Relaxed structures: TiMo3N2

In TiMo3N2, every Mo atom was replaced by Cr, Nb or W. Each began in the structure of TiMo3N2, and the atoms and the lattice relaxed within its symmetry.

TiMo3N2 (Imm2), relaxed in AM05 (SIESTA):
{"group": "Imm2", "cell": {"a": 4.209, "b": 4.227, "c": 7.876}, "sites": [["Mo", "2a", 0, 0, 0.7668], ["Mo", "2b", 0, 0.5, 0.0113], ["Mo", "2b", 0, 0.5, 0.4797], ["N", "2a", 0, 0, 0.5022], ["N", "2b", 0, 0.5, 0.7477], ["Ti", "2a", 0, 0, 0.2423]]}

TiCr3N2 (Imm2), relaxed in PBEsol (VASP):
{"group": "Imm2", "cell": {"a": 3.861, "b": 4.002, "c": 7.754}, "sites": [["Cr", "2a", 0, 0, 0.2559], ["Cr", "2b", 0, 0.5, 0.5011], ["Cr", "2b", 0, 0.5, 0.9934], ["N", "2a", 0, 0, 0.4991], ["N", "2b", 0, 0.5, 0.745], ["Ti", "2a", 0, 0, 0.7556]]}

TiCr3N2 (Imm2), relaxed in AM05 (SIESTA):
{"group": "Imm2", "cell": {"a": 3.914, "b": 3.982, "c": 7.487}, "sites": [["Cr", "2a", 0, 0, 0.2279], ["Cr", "2b", 0, 0.5, 0.0213], ["Cr", "2b", 0, 0.5, 0.4994], ["N", "2a", 0, 0, 0.4877], ["N", "2b", 0, 0.5, 0.7563], ["Ti", "2a", 0, 0, 0.7574]]}

TiNb3N2 (Imm2), relaxed in PBEsol (VASP):
{"group": "Imm2", "cell": {"a": 4.224, "b": 4.357, "c": 8.524}, "sites": [["N", "2a", 0, 0, 0.4975], ["N", "2b", 0, 0.5, 0.7491], ["Nb", "2a", 0, 0, 0.7478], ["Nb", "2b", 0, 0.5, 0.5041], ["Nb", "2b", 0, 0.5, 0.9916], ["Ti", "2a", 0, 0, 0.26]]}

TiNb3N2 (Imm2), relaxed in AM05 (SIESTA):
{"group": "Imm2", "cell": {"a": 4.228, "b": 4.372, "c": 8.484}, "sites": [["N", "2a", 0, 0, 0.4975], ["N", "2b", 0, 0.5, 0.7491], ["Nb", "2a", 0, 0, 0.7499], ["Nb", "2b", 0, 0.5, 0.5018], ["Nb", "2b", 0, 0.5, 0.9936], ["Ti", "2a", 0, 0, 0.2581]]}

TiW3N2 (Imm2), relaxed in PBEsol (VASP):
{"group": "Imm2", "cell": {"a": 4.23, "b": 4.231, "c": 7.908}, "sites": [["N", "2a", 0, 0, 0.4965], ["N", "2b", 0, 0.5, 0.7542], ["Ti", "2a", 0, 0, 0.7583], ["W", "2a", 0, 0, 0.2311], ["W", "2b", 0, 0.5, 0.0211], ["W", "2b", 0, 0.5, 0.4888]]}

TiW3N2 (Imm2), relaxed in AM05 (SIESTA):
{"group": "Imm2", "cell": {"a": 4.234, "b": 4.235, "c": 7.886}, "sites": [["N", "2a", 0, 0, 0.4964], ["N", "2b", 0, 0.5, 0.7541], ["Ti", "2a", 0, 0, 0.7598], ["W", "2a", 0, 0, 0.23], ["W", "2b", 0, 0.5, 0.0221], ["W", "2b", 0, 0.5, 0.4876]]}

TiCr3N2 (Imm2), held on the lattice of TiMo3N2, relaxed in r2SCAN (VASP) (doubtful):
{"group": "Imm2", "cell": {"a": 4.239, "b": 4.261, "c": 7.924}, "sites": [["Cr", "2a", 0, 0, 0.7421], ["Cr", "2b", 0, 0.5, 0.509], ["Cr", "2b", 0, 0.5, 0.9907], ["N", "2a", 0, 0, 0.5035], ["N", "2b", 0, 0.5, 0.7513], ["Ti", "2a", 0, 0, 0.2534]]}

TiCr3N2 (Imm2), held on the lattice of TiMo3N2, relaxed in PBEsol (VASP) (doubtful):
{"group": "Imm2", "cell": {"a": 4.206, "b": 4.221, "c": 7.896}, "sites": [["Cr", "2a", 0, 0, 0.7408], ["Cr", "2b", 0, 0.5, 0.5118], ["Cr", "2b", 0, 0.5, 0.989], ["N", "2a", 0, 0, 0.5037], ["N", "2b", 0, 0.5, 0.7515], ["Ti", "2a", 0, 0, 0.2532]]}

TiCr3N2 (Imm2), held on the lattice of TiMo3N2, relaxed in AM05 (SIESTA) (doubtful):
{"group": "Imm2", "cell": {"a": 4.21, "b": 4.227, "c": 7.875}, "sites": [["Cr", "2a", 0, 0, 0.7421], ["Cr", "2b", 0, 0.5, 0.5106], ["Cr", "2b", 0, 0.5, 0.9898], ["N", "2a", 0, 0, 0.5039], ["N", "2b", 0, 0.5, 0.7515], ["Ti", "2a", 0, 0, 0.252]]}
